Relaxed structures: SiC

In SiC, one Si atom in 16 was replaced by B, P or Sb. All runs used one cell of 32 atoms, in which the atoms and the lattice relaxed.

B substituting for Si in SiC (F-43m), 1 in 16, relaxed in PBE (VASP):
{"group": "I-43m", "cell": {"a": 8.697}, "sites": [["B", "2a", 0, 0, 0], ["C", "8c", 0.1163, 0.1163, 0.1163], ["C", "24g", 0.1248, 0.3739, 0.3739], ["Si", "6b", 0, 0, 0.5], ["Si", "24g", 0.0002, 0.2467, 0.2467]]}

P substituting for Si in SiC (F-43m), 1 in 16, relaxed in PBE (VASP):
{"group": "I-43m", "cell": {"a": 8.734}, "sites": [["C", "8c", 0.1209, 0.1209, 0.1209], ["C", "24g", 0.1248, 0.3742, 0.3742], ["P", "2a", 0, 0, 0], ["Si", "6b", 0, 0, 0.5], ["Si", "24g", 0.0019, 0.2502, 0.7498]]}

Sb substituting for Si in SiC (F-43m), 1 in 16, spin-polarized, relaxed in PBE (VASP):
{"group": "I-43m", "cell": {"a": 8.836}, "sites": [["C", "8c", 0.1368, 0.1368, 0.1368], ["C", "24g", 0.1233, 0.1233, 0.6255], ["Sb", "2a", 0, 0, 0], ["Si", "6b", 0, 0, 0.5], ["Si", "24g", 0.0002, 0.2539, 0.7461]]}
